Relaxed structures from a DFT study of interstitial Cu in BN (F-43m)

They can include metastable forms and reference structures, such as a clean host or a free molecule. Learned potentials proposed many of the starting structures, and made any amorphous part.

A periodic cell (B64CuN64, charge +3), relaxed in DD-RSH-CAM:
129
Lattice="-7.2194 0 7.2194 0 7.2194 7.2194 -7.2194 7.2194 0" pbc="T T T"
B -1.798 0.022 1.807
B -5.363 3.641 1.884
B -7.207 5.487 1.879
N -2.699 2.701 2.691
N -4.461 4.519 2.736
N -6.295 6.354 2.744
N -8.111 8.12 2.698
B -5.392 1.791 3.613
B -1.797 1.793 3.578
B -7.194 3.606 3.637
B -3.583 3.601 3.599
B -9.017 5.415 3.634
B -5.386 5.421 3.627
B -10.821 7.213 3.606
B -7.208 7.214 3.606
N -4.481 2.7 4.514
N -6.29 4.507 4.513
N -2.691 4.51 4.48
N -8.11 6.308 4.51
N -4.477 6.308 4.51
N -9.911 8.116 4.506
N -6.296 8.075 4.465
N -8.104 9.913 4.474
B -1.784 3.623 5.261
B -7.202 8.944 5.334
B -3.628 1.75 5.36
B -7.198 1.804 5.417
B -9.006 3.604 5.421
B -5.403 3.6 5.413
B -7.202 5.402 5.416
B -3.587 5.414 5.405
B -12.613 7.219 5.404
B -9.016 7.185 5.404
B -5.386 7.193 5.399
N -6.187 9.691 6.083
N -6.294 2.702 6.312
N -8.103 4.504 6.312
N -4.489 4.506 6.311
N -9.917 6.301 6.311
N -6.29 6.303 6.309
N -2.691 6.335 6.308
N -11.7 8.123 6.309
N -8.102 8.084 6.301
N -4.461 8.08 6.299
N -8.191 11.769 6.268
N -9.847 9.958 6.351
B -7.195 0.024 7.219
B -9.007 1.809 7.216
B -10.814 3.603 7.215
B -7.203 3.604 7.215
B -3.683 3.605 7.218
B -9.006 5.398 7.214
B -5.403 5.407 7.219
B -1.787 5.555 7.196
B -10.802 7.207 7.211
B -7.193 7.183 7.213
B -3.583 7.22 7.215
B -9.001 8.87 7.225
B -5.362 8.936 7.171
B -12.622 9.019 7.212
B -8.851 10.822 7.208
Cu -6.694 10.818 7.229
B -12.585 5.489 7.251
N -8.104 2.704 8.114
N -9.913 4.505 8.114
N -6.294 4.505 8.115
N -11.682 6.344 8.131
N -8.098 6.303 8.113
N -4.481 6.302 8.116
N -13.51 8.123 8.117
N -9.907 8.092 8.12
N -6.293 8.104 8.105
N -2.698 8.126 8.115
N -11.71 9.919 8.116
N -4.526 9.935 8.1
N -9.849 11.686 8.078
N -8.105 13.561 8.124
N -8.179 9.877 8.16
N -6.188 11.959 8.352
B -9.007 3.602 9.01
B -10.786 5.414 9.028
B -7.197 5.403 9.015
B -12.607 7.235 9.033
B -8.987 7.194 9.027
B -5.392 7.206 9.026
B -14.423 9.024 9.014
B -10.806 9.014 9.025
B -3.602 9.017 9.021
B -12.622 10.826 9.018
B -3.63 5.458 9.07
B -7.152 8.977 9.059
B -9.003 10.811 9.164
N -8.099 4.505 9.912
N -9.889 6.314 9.923
N -6.292 6.308 9.918
N -11.696 8.12 9.917
N -8.085 8.114 9.922
N -4.499 8.116 9.921
N -13.51 9.92 9.913
N -9.908 9.917 9.943
N -6.294 9.93 9.933
N -11.701 11.726 9.914
N -9.911 13.53 9.921
N -8.103 11.735 9.952
B -7.195 3.601 10.794
B -8.988 5.416 10.806
B -10.793 7.213 10.824
B -7.184 7.212 10.826
B -12.607 9.007 10.804
B -8.988 9.01 10.843
B -10.802 10.825 10.831
B -12.613 12.634 10.819
N -8.086 6.311 11.726
N -9.89 8.112 11.722
N -6.292 8.118 11.729
N -11.682 9.908 11.691
N -8.1 9.921 11.733
N -13.515 11.715 11.715
N -9.917 11.726 11.736
N -11.718 13.53 11.726
B -12.584 10.782 12.549
B -7.156 5.443 12.593
B -8.989 7.231 12.623
B -10.788 9.01 12.623
B -10.821 12.627 12.63
N -8.099 8.123 13.532
N -9.913 9.921 13.531
N -11.746 11.709 13.546
N -13.515 13.54 13.54

A periodic cell (B64CuN64, charge +2, net moment 1 μB), relaxed in DD-RSH-CAM:
129
Lattice="-7.2194 0 7.2194 0 7.2194 7.2194 -7.2194 7.2194 0" pbc="T T T"
B -1.79 0.016 1.802
B -3.597 1.806 1.794
B -5.356 3.655 1.856
B -7.173 5.467 1.859
N -2.69 2.701 2.693
N -4.455 4.513 2.736
N -6.299 6.35 2.74
N -8.107 8.118 2.698
B -5.393 1.794 3.606
B -1.789 1.797 3.583
B -7.191 3.604 3.625
B -3.584 3.606 3.593
B -9.01 5.41 3.627
B -5.385 5.419 3.618
B -10.818 7.213 3.606
B -7.196 7.213 3.606
N -4.482 2.7 4.512
N -6.29 4.506 4.51
N -2.7 4.511 4.474
N -8.107 6.308 4.509
N -4.48 6.309 4.508
N -9.907 8.117 4.507
N -6.298 8.076 4.467
N -8.1 9.919 4.482
B -1.795 3.635 5.26
B -7.196 1.801 5.413
B -3.626 1.752 5.364
B -9.002 3.603 5.418
B -5.404 3.6 5.408
B -10.816 5.401 5.418
B -7.2 5.405 5.414
B -3.592 5.419 5.401
B -12.612 7.212 5.407
B -9.009 7.191 5.408
B -5.385 7.201 5.4
B -7.17 8.96 5.353
N -6.154 9.708 6.1
N -8.244 11.789 6.249
N -6.293 2.702 6.311
N -8.099 4.505 6.312
N -4.495 4.508 6.309
N -9.909 6.303 6.311
N -6.29 6.306 6.31
N -2.7 6.343 6.306
N -11.701 8.121 6.309
N -8.099 8.093 6.309
N -4.454 8.08 6.303
N -9.862 9.958 6.349
B -9.003 1.806 7.215
B -10.809 3.604 7.215
B -7.202 3.603 7.215
B -3.69 3.606 7.217
B -9.002 5.4 7.216
B -5.404 5.411 7.219
B -1.798 5.557 7.184
B -14.411 7.233 7.216
B -10.803 7.201 7.217
B -7.19 7.193 7.216
B -3.584 7.225 7.212
B -9.013 8.868 7.245
B -12.623 9.016 7.212
B -5.355 8.963 7.162
B -8.874 10.821 7.212
Cu -6.822 10.82 7.218
B -12.576 5.463 7.267
N -8.099 2.702 8.114
N -9.903 4.506 8.116
N -6.293 4.506 8.115
N -11.675 6.345 8.123
N -8.095 6.305 8.116
N -4.482 6.305 8.117
N -13.51 8.12 8.116
N -9.918 8.084 8.121
N -6.292 8.112 8.105
N -2.691 8.123 8.116
N -11.715 9.919 8.118
N -4.503 9.931 8.105
N -9.864 11.69 8.08
N -8.101 13.554 8.117
N -8.241 9.859 8.179
N -6.159 11.936 8.328
B -9.002 3.604 9.012
B -10.788 5.413 9.026
B -7.195 5.406 9.018
B -12.605 7.226 9.031
B -8.99 7.193 9.029
B -5.393 7.214 9.025
B -14.419 9.022 9.017
B -10.811 9.009 9.03
B -7.159 8.988 9.05
B -12.623 10.827 9.023
B -3.628 5.456 9.067
B -9.015 10.794 9.168
N -8.095 4.506 9.915
N -9.89 6.314 9.923
N -6.291 6.31 9.92
N -11.699 8.117 9.919
N -8.088 8.114 9.923
N -4.494 8.117 9.92
N -13.51 9.92 9.916
N -6.293 9.931 9.924
N -11.702 11.727 9.916
N -8.101 11.727 9.943
N -9.908 13.529 9.92
N -9.918 9.915 9.952
B -8.99 5.417 10.805
B -10.795 7.213 10.825
B -7.185 7.213 10.826
B -12.604 9.007 10.812
B -8.99 9.009 10.845
B -14.41 10.823 10.805
B -10.803 10.82 10.837
B -12.613 12.632 10.826
N -8.089 6.312 11.725
N -9.889 8.112 11.722
N -6.291 8.116 11.727
N -11.674 9.912 11.691
N -8.096 9.92 11.731
N -13.512 11.714 11.723
N -9.909 11.725 11.733
N -11.713 13.528 11.727
B -8.991 7.233 12.622
B -10.787 9.012 12.624
B -12.574 10.77 12.574
B -14.381 12.655 12.602
N -8.096 8.121 13.53
N -9.904 9.92 13.53
N -11.723 11.714 13.541
N -13.513 13.533 13.541

A periodic cell (B64CuN64, charge +1), relaxed in DD-RSH-CAM:
129
Lattice="-7.2194 0 7.2194 0 7.2194 7.2194 -7.2194 7.2194 0" pbc="T T T"
N -6.383 6.525 2.474
N -2.709 2.713 2.697
N -4.456 4.484 2.658
N -8.176 8.203 2.66
B -7.116 7.524 3.348
B -3.621 0.016 3.615
B -5.406 1.798 3.608
B -1.827 1.836 3.613
B -3.569 3.572 3.616
B -5.128 5.163 3.727
Cu -6.757 5.892 4.076
N -4.474 2.675 4.519
N -6.129 4.292 4.455
N -2.7 4.514 4.514
N -4.474 6.293 4.521
N -9.943 8.147 4.517
N -6.315 8.185 4.469
N -8.131 9.946 4.506
N -8.359 6.287 4.695
B -5.421 0.019 5.416
B -7.222 1.819 5.413
B -1.803 3.623 5.423
B -10.86 5.431 5.43
B -3.58 5.412 5.447
B -5.428 7.232 5.409
B -10.824 9.029 5.421
B -7.241 9.057 5.412
B -5.367 3.553 5.457
B -9.105 7.281 5.468
B -7.494 5.555 5.706
N -6.318 2.717 6.322
N -4.505 4.52 6.332
N -2.712 6.33 6.314
N -11.737 8.142 6.318
N -4.536 8.123 6.298
N -8.139 8.157 6.329
N -9.926 9.946 6.324
N -6.33 9.942 6.31
N -8.126 11.75 6.315
N -8.174 4.486 6.377
N -9.982 6.345 6.359
N -6.365 6.347 6.361
B -7.23 0.034 7.195
B -5.416 1.836 7.207
B -7.223 3.615 7.232
B -12.643 5.437 7.216
B -5.425 5.418 7.234
B -1.817 5.434 7.212
B -10.85 7.244 7.233
B -3.626 7.226 7.212
B -5.434 9.035 7.211
B -9.032 9.059 7.234
B -10.822 10.846 7.236
B -3.629 10.839 7.211
B -7.228 10.85 7.22
B -9.086 5.439 7.266
B -7.248 7.27 7.258
N -8.136 2.731 8.107
N -9.947 4.523 8.125
N -6.328 4.529 8.121
N -11.732 6.341 8.112
N -8.145 6.339 8.134
N -4.524 6.329 8.117
N -9.932 8.149 8.127
N -6.329 8.139 8.123
N -2.729 8.134 8.106
N -13.535 8.184 8.072
N -4.524 9.932 8.104
N -11.73 9.952 8.123
N -8.124 9.954 8.13
N -9.924 11.754 8.129
N -6.324 11.758 8.117
N -8.157 13.566 8.082
B -7.221 1.87 8.97
B -9.032 3.627 9.022
B -5.413 3.636 9.02
B -10.823 5.436 9.01
B -7.23 5.433 9.03
B -3.616 5.431 9.027
B -9.037 7.246 9.034
B -5.424 7.23 9.025
B -1.834 7.235 9.002
B -12.601 7.29 8.952
B -7.225 9.034 9.02
B -3.624 9.03 9.015
B -10.82 9.056 9.025
B -5.425 10.824 9.003
B -9.019 10.859 9.037
B -7.243 12.701 8.954
N -8.132 4.528 9.923
N -9.933 6.331 9.924
N -6.327 6.332 9.925
N -8.13 8.14 9.927
N -4.516 8.127 9.92
N -11.723 8.152 9.915
N -6.312 9.906 9.896
N -13.54 9.959 9.91
N -9.925 9.955 9.93
N -11.739 11.752 9.924
N -8.105 11.772 9.948
N -9.937 13.556 9.932
B -7.226 3.633 10.826
B -9.026 5.429 10.83
B -5.423 5.432 10.83
B -10.822 7.234 10.815
B -7.227 7.236 10.829
B -9.029 9.043 10.828
B -12.61 9.078 10.809
B -10.845 10.843 10.831
B -7.176 10.776 10.814
B -9.101 12.637 10.877
N -8.13 6.333 11.727
N -9.937 8.135 11.723
N -6.322 8.136 11.728
N -11.74 9.947 11.724
N -8.12 9.942 11.73
N -13.546 11.749 11.727
N -9.971 11.723 11.741
N -11.742 13.553 11.733
B -7.227 5.433 12.632
B -9.032 7.235 12.626
B -10.845 9.034 12.622
B -12.648 10.847 12.631
B -9.053 10.827 12.63
N -8.135 8.143 13.521
N -9.947 9.93 13.528
N -11.752 11.745 13.537
N -13.545 13.557 13.531
B -9.04 9.036 14.426

A periodic cell (B64CuN64, net moment 1 μB), relaxed in DD-RSH-CAM:
129
Lattice="-7.2194 0 7.2194 0 7.2194 7.2194 -7.2194 7.2194 0" pbc="T T T"
B -0.058 0.06 0.016
B -5.666 5.67 0.642
B -1.821 0.009 1.812
B -3.608 1.803 1.809
B -5.406 3.583 1.838
B -1.801 3.61 1.809
B -7.255 5.436 1.844
B -3.581 5.408 1.838
B -5.434 7.257 1.843
N -2.708 2.709 2.713
N -4.507 4.509 2.724
N -8.128 8.129 2.716
N -6.331 6.332 2.756
B -1.808 1.809 3.616
B -7.221 3.615 3.605
B -3.609 3.61 3.621
B -5.419 5.42 3.629
B -7.23 7.231 3.634
N -4.516 2.711 4.512
N -6.322 4.514 4.513
N -2.71 4.517 4.512
N -8.129 6.321 4.517
N -4.513 6.323 4.513
N -9.933 8.123 4.515
N -6.319 8.13 4.517
N -8.122 9.935 4.515
B -3.616 1.809 5.414
B -5.42 3.614 5.415
B -1.808 3.617 5.414
B -7.223 5.417 5.416
B -3.612 5.421 5.415
B -9.029 7.22 5.416
B -5.416 7.224 5.416
B -7.219 9.03 5.416
N -6.325 2.715 6.311
N -8.122 4.51 6.312
N -4.516 4.517 6.313
N -9.927 6.298 6.313
N -6.319 6.32 6.314
N -2.714 6.326 6.312
N -11.757 8.127 6.313
N -8.124 8.125 6.314
N -4.508 8.123 6.312
N -9.931 9.932 6.313
N -6.297 9.928 6.312
N -8.126 11.759 6.312
B -5.43 1.819 7.225
B -10.764 3.547 7.219
B -7.224 3.612 7.221
B -3.614 3.615 7.216
B -9.023 5.406 7.223
B -5.417 5.419 7.217
B -1.818 5.431 7.225
B -10.841 7.21 7.22
B -7.221 7.222 7.215
B -3.611 7.225 7.221
B -9.027 9.029 7.212
B -5.405 9.024 7.223
B -7.208 10.843 7.22
N -8.124 2.713 8.124
N -9.917 4.504 8.127
N -6.32 4.516 8.116
N -8.125 6.318 8.113
N -4.515 6.321 8.116
N -9.933 8.122 8.104
N -6.317 8.126 8.113
N -2.712 8.126 8.124
N -13.55 8.156 8.132
N -11.736 9.932 8.114
N -8.12 9.935 8.104
N -4.502 9.919 8.126
N -9.931 11.737 8.114
N -8.154 13.551 8.132
N -11.671 6.362 8.249
N -6.36 11.674 8.249
B -7.227 1.822 9.031
B -5.419 3.612 9.018
B -7.225 5.417 9.016
B -3.611 5.42 9.018
B -9.031 7.22 9.011
B -5.416 7.226 9.017
B -10.836 9.025 9.013
B -7.218 9.032 9.011
B -9.024 10.837 9.013
N -8.125 4.516 9.921
N -9.923 6.317 9.926
N -6.325 6.326 9.908
N -11.736 8.138 9.934
N -8.131 8.133 9.898
N -4.514 8.126 9.921
N -13.54 9.933 9.925
N -9.922 9.924 9.899
N -6.315 9.924 9.926
N -11.729 11.73 9.909
N -8.137 11.738 9.934
N -9.932 13.541 9.925
B -7.223 3.613 10.823
B -9.044 5.423 10.81
B -5.417 5.419 10.792
B -10.833 7.223 10.825
B -7.238 7.239 10.793
B -3.612 7.224 10.823
B -12.632 9.015 10.814
B -9.027 9.028 10.811
B -5.422 9.045 10.81
B -10.815 10.817 10.797
B -9.014 12.634 10.814
N -8.182 6.339 11.67
N -9.929 8.123 11.713
N -6.337 8.182 11.671
N -11.714 9.873 11.672
N -8.121 9.931 11.713
N -13.537 11.738 11.696
N -9.873 11.716 11.673
N -11.738 13.538 11.699
B -7.339 5.491 12.578
B -9.048 7.242 12.624
B -5.488 7.337 12.58
B -10.81 9.006 12.622
B -7.24 9.049 12.624
B -12.55 10.713 12.594
B -9.005 10.812 12.622
B -10.716 12.554 12.594
N -11.456 11.457 13.373
Cu -12.644 12.624 13.406
N -13.807 13.81 13.359
N -8.166 8.168 13.533
N -9.878 9.879 13.533
B -9.023 9.024 14.434

A periodic cell (B64CuN64, charge -1), relaxed in DD-RSH-CAM:
129
Lattice="-7.2194 0 7.2194 0 7.2194 7.2194 -7.2194 7.2194 0" pbc="T T T"
B -1.804 1.811 0.011
B -3.614 3.613 0.005
B -5.423 5.417 0.007
B -7.221 7.219 0.018
B -3.611 1.813 1.817
B -1.808 3.612 1.814
B -7.207 5.424 1.83
B -3.616 5.416 1.812
B -9.008 7.236 1.832
B -5.422 7.211 1.823
B -7.224 9.023 1.822
N -2.707 2.713 2.716
N -4.519 4.509 2.713
N -6.307 6.312 2.733
N -8.114 8.127 2.725
B -3.632 3.598 3.611
B -9.012 5.424 3.632
B -5.408 5.401 3.633
B -1.818 5.416 3.613
B -10.821 7.218 3.621
B -7.212 7.219 3.629
B -9.017 9.023 3.617
B -5.422 9.031 3.62
B -7.223 10.828 3.615
N -4.533 2.593 4.401
N -6.346 4.478 4.495
N -2.73 4.523 4.53
N -8.108 6.311 4.53
N -4.505 6.361 4.499
N -9.92 8.087 4.491
N -6.316 8.132 4.521
N -8.101 9.936 4.493
B -5.629 3.318 5.22
B -10.833 5.416 5.418
B -7.209 5.403 5.432
B -0.011 5.413 5.422
B -3.536 5.589 5.418
B -9.016 7.211 5.418
B -5.417 7.242 5.422
B -10.806 8.975 5.375
B -7.219 9.03 5.417
B -9.017 10.806 5.4
B -5.421 10.835 5.419
N -9.808 9.785 6.145
B -4.67 3.859 6.174
N -6.442 2.587 6.304
N -8.125 4.508 6.319
N -9.93 6.314 6.319
N -6.337 6.36 6.332
N -2.636 6.41 6.333
N -11.744 8.109 6.313
N -8.107 8.107 6.317
N -4.511 8.14 6.327
N -6.321 9.935 6.321
N -8.125 11.737 6.327
N -4.377 5.056 6.455
B -7.23 3.596 7.208
B -9.029 5.415 7.223
B -10.84 7.223 7.22
B -7.232 7.235 7.218
B -3.591 7.264 7.25
B -9.027 9.016 7.18
B -5.423 9.035 7.227
B -7.232 10.837 7.226
B -5.419 5.585 7.3
B -12.687 8.974 7.252
B -8.981 12.685 7.277
Cu -10.689 10.802 7.364
N -8.124 2.713 8.131
N -9.932 4.513 8.125
N -6.305 4.521 8.105
N -11.738 6.313 8.127
N -8.132 6.32 8.119
N -13.567 8.086 8.137
N -9.945 8.124 8.112
N -6.329 8.136 8.125
N -2.696 8.148 8.143
N -8.135 9.941 8.115
N -4.515 9.934 8.127
N -6.319 11.736 8.13
N -8.079 13.577 8.144
N -4.506 6.409 8.202
N -11.912 9.787 8.245
N -9.737 11.94 8.32
B -7.226 5.416 9.02
B -9.04 7.226 9.018
B -5.416 7.249 9.049
B -10.88 9.015 9.032
B -7.242 9.034 9.012
B -12.658 10.805 9.041
B -5.427 10.828 9.029
B -9.001 10.888 9.059
B -10.782 12.683 9.077
N -8.129 4.516 9.927
N -9.937 6.321 9.925
N -6.326 6.315 9.923
N -8.141 8.125 9.916
N -4.517 8.113 9.918
N -9.944 9.941 9.921
N -6.335 9.917 9.912
N -11.731 11.737 9.93
N -11.74 8.107 9.95
N -13.566 9.935 9.955
N -8.09 11.736 9.967
N -9.914 13.578 9.978
B -5.418 5.413 10.829
B -10.84 7.237 10.827
B -7.237 7.206 10.819
B -9.048 9.034 10.816
B -5.428 8.972 10.777
B -10.835 10.837 10.825
B -7.237 10.83 10.824
N -8.132 6.317 11.729
N -9.931 8.136 11.728
N -6.344 8.091 11.713
N -11.736 9.936 11.736
N -8.147 9.916 11.722
N -13.542 11.736 11.735
N -9.929 11.736 11.737
N -11.738 13.534 11.733
B -9.009 7.248 12.643
B -5.427 7.212 12.633
B -10.832 9.034 12.636
B -7.284 8.969 12.63
B -9.031 10.828 12.632
N -8.141 8.112 13.539
N -9.929 9.932 13.541
N -11.736 11.735 13.541
N -13.544 13.534 13.539

A periodic cell (B64CuN64, charge +1), relaxed in HSE06:
129
Lattice="-7.2194 0 7.2194 0 7.2194 7.2194 -7.2194 7.2194 0" pbc="T T T"
B -1.794 1.788 0.005
B -1.775 3.594 1.82
B -5.412 7.205 1.804
B -7.213 9.005 1.807
B -3.529 1.74 1.859
B -7.267 5.471 1.851
B -5.143 3.47 2.097
N -2.653 2.68 2.749
N -6.316 6.308 2.714
N -8.117 8.102 2.708
N -4.46 4.541 2.767
B -5.386 1.754 3.648
B -7.21 3.605 3.625
B -5.411 5.411 3.623
B -7.218 7.189 3.598
B -9.004 8.999 3.623
B -5.404 8.99 3.586
B -7.21 10.806 3.606
B -3.55 3.586 3.655
N -4.49 2.685 4.524
N -6.306 4.495 4.512
N -2.688 4.502 4.515
N -8.123 6.292 4.513
N -4.497 6.294 4.498
N -9.922 8.095 4.518
N -6.318 8.061 4.463
N -8.122 9.903 4.502
B -7.255 8.953 5.343
B -7.21 1.794 5.415
B -5.404 3.591 5.421
B -1.812 3.588 5.399
B -7.22 5.388 5.41
B -3.601 5.398 5.412
B -9.033 7.188 5.415
B -5.412 7.156 5.362
B -10.817 8.998 5.424
N -6.251 9.718 6.082
N -6.308 2.692 6.315
N -8.114 4.492 6.314
N -4.502 4.497 6.313
N -9.928 6.289 6.32
N -6.313 6.286 6.3
N -2.705 6.311 6.306
N -4.455 8.041 6.27
N -11.724 8.104 6.317
N -8.131 8.091 6.307
N -9.921 9.913 6.314
N -8.178 11.76 6.266
B -5.518 8.719 6.96
B -7.211 3.592 7.22
B -9.008 5.401 7.22
B -5.408 5.391 7.216
B -1.844 5.45 7.225
B -10.824 7.201 7.218
B -7.243 7.165 7.2
B -3.586 7.187 7.223
B -0.008 7.225 7.218
B -12.627 9.007 7.219
B -9.032 9.009 7.206
B -10.827 10.814 7.22
B -10.751 3.608 7.265
B -7.507 11.078 7.335
Cu -5.872 10.357 7.68
N -8.111 2.69 8.123
N -9.882 4.522 8.131
N -6.307 4.495 8.118
N -11.733 6.302 8.121
N -8.114 6.296 8.115
N -4.503 6.297 8.116
N -13.532 8.107 8.119
N -9.917 8.108 8.114
N -6.32 8.056 8.081
N -2.69 8.095 8.126
N -11.723 9.911 8.118
N -8.162 9.948 8.132
N -9.933 11.729 8.124
N -6.505 11.953 8.064
N -8.159 13.567 8.129
N -4.273 9.957 8.306
B -10.8 5.417 9.021
B -7.205 5.396 9.022
B -9.009 7.21 9.013
B -5.394 7.186 9.022
B -10.821 9.008 9.017
B -7.205 9.012 9.018
B -12.626 10.81 9.023
B -10.83 12.62 9.033
B -9.029 14.433 9.032
B -9.054 10.831 9.057
N -8.102 4.499 9.927
N -9.906 6.314 9.918
N -6.304 6.301 9.921
N -11.718 8.101 9.912
N -8.098 8.12 9.908
N -4.496 8.086 9.938
N -13.527 9.905 9.922
N -9.923 9.913 9.925
N -11.727 11.713 9.925
N -8.128 11.722 9.943
N -9.927 13.516 9.934
N -6.271 9.895 9.973
B -9.006 5.405 10.821
B -10.813 7.208 10.817
B -7.201 7.209 10.82
B -9.008 9.017 10.821
B -10.817 10.81 10.821
B -12.625 12.613 10.83
B -9.031 12.616 10.846
B -10.822 14.404 10.844
N -8.11 6.312 11.714
N -9.904 8.109 11.716
N -6.305 8.104 11.733
N -11.695 9.896 11.691
N -8.11 9.914 11.728
N -13.53 11.705 11.726
N -9.929 11.709 11.739
N -11.729 13.509 11.739
B -7.209 5.42 12.612
B -9.009 7.213 12.625
B -10.8 9.009 12.611
B -12.609 10.763 12.563
B -9.018 10.812 12.636
B -10.833 12.605 12.645
B -12.628 14.429 12.629
N -8.117 8.116 13.53
N -9.916 9.907 13.542
N -13.541 13.557 13.506
N -11.746 11.692 13.556
B -12.676 12.688 14.422

A periodic cell (B64CuN64, charge +1), relaxed in DD-RSH-CAM:
129
Lattice="-7.2194 0 7.2194 0 7.2194 7.2194 -7.2194 7.2194 0" pbc="T T T"
B -1.794 1.789 0.005
B -1.774 3.594 1.82
B -7.267 5.471 1.848
B -5.412 7.205 1.803
B -7.213 9.005 1.807
B -3.529 1.743 1.858
B -5.14 3.47 2.096
N -2.652 2.679 2.75
N -6.316 6.307 2.712
N -8.117 8.101 2.708
N -4.46 4.539 2.767
B -5.386 1.754 3.648
B -7.209 3.606 3.625
B -5.411 5.41 3.622
B -7.218 7.188 3.597
B -9.003 9 3.623
B -5.404 8.99 3.585
B -7.21 10.806 3.606
B -3.548 3.585 3.656
N -4.489 2.685 4.525
N -6.306 4.495 4.512
N -2.687 4.501 4.516
N -8.123 6.292 4.513
N -4.498 6.293 4.497
N -9.922 8.095 4.518
N -6.318 8.06 4.462
N -8.121 9.902 4.503
B -7.252 8.954 5.342
B -7.21 1.794 5.415
B -5.404 3.591 5.421
B -1.811 3.588 5.401
B -7.22 5.388 5.41
B -3.602 5.398 5.412
B -9.033 7.188 5.415
B -5.413 7.155 5.361
B -10.817 8.998 5.424
N -6.251 9.718 6.083
N -6.307 2.692 6.315
N -8.114 4.491 6.314
N -4.502 4.497 6.313
N -9.928 6.289 6.32
N -6.313 6.285 6.3
N -2.706 6.312 6.307
N -4.458 8.041 6.27
N -11.724 8.104 6.317
N -8.13 8.091 6.306
N -9.92 9.913 6.314
N -8.178 11.76 6.268
B -5.518 8.72 6.958
B -7.211 3.592 7.22
B -9.009 5.401 7.221
B -5.408 5.391 7.216
B -1.845 5.452 7.226
B -10.824 7.201 7.218
B -7.243 7.165 7.199
B -3.588 7.188 7.223
B -0.008 7.226 7.218
B -12.626 9.007 7.219
B -9.031 9.01 7.205
B -10.828 10.814 7.22
B -10.752 3.607 7.267
B -7.506 11.081 7.336
Cu -5.877 10.352 7.686
N -8.111 2.69 8.123
N -9.882 4.521 8.131
N -6.307 4.495 8.118
N -11.733 6.302 8.121
N -8.113 6.296 8.114
N -4.503 6.297 8.116
N -13.531 8.108 8.119
N -9.916 8.108 8.114
N -6.319 8.059 8.079
N -2.691 8.096 8.127
N -11.723 9.911 8.118
N -8.16 9.95 8.131
N -9.934 11.729 8.124
N -6.505 11.952 8.064
N -8.16 13.568 8.129
N -4.275 9.957 8.305
B -10.8 5.416 9.02
B -7.205 5.396 9.022
B -9.009 7.21 9.012
B -5.393 7.186 9.022
B -10.821 9.009 9.017
B -7.205 9.011 9.019
B -12.626 10.81 9.023
B -10.831 12.62 9.033
B -9.029 14.434 9.031
B -9.054 10.832 9.057
N -8.101 4.499 9.927
N -9.906 6.314 9.918
N -6.304 6.301 9.92
N -11.718 8.101 9.911
N -8.098 8.121 9.908
N -4.495 8.087 9.938
N -13.527 9.905 9.921
N -9.922 9.914 9.924
N -11.727 11.713 9.925
N -8.128 11.723 9.942
N -9.927 13.516 9.934
N -6.269 9.897 9.971
B -9.005 5.405 10.821
B -10.813 7.208 10.816
B -7.2 7.209 10.82
B -9.008 9.018 10.822
B -10.817 10.809 10.821
B -12.625 12.613 10.83
B -9.031 12.617 10.846
B -10.822 14.404 10.844
N -8.109 6.312 11.714
N -9.904 8.109 11.716
N -6.305 8.104 11.733
N -11.696 9.896 11.691
N -8.11 9.914 11.727
N -13.53 11.705 11.727
N -9.929 11.709 11.739
N -11.729 13.509 11.739
B -7.209 5.42 12.612
B -9.01 7.214 12.625
B -10.8 9.009 12.611
B -12.61 10.761 12.564
B -9.018 10.812 12.636
B -10.834 12.604 12.646
B -12.628 14.429 12.629
N -8.117 8.117 13.529
N -9.916 9.907 13.542
N -13.541 13.557 13.506
N -11.748 11.691 13.558
B -12.678 12.687 14.423
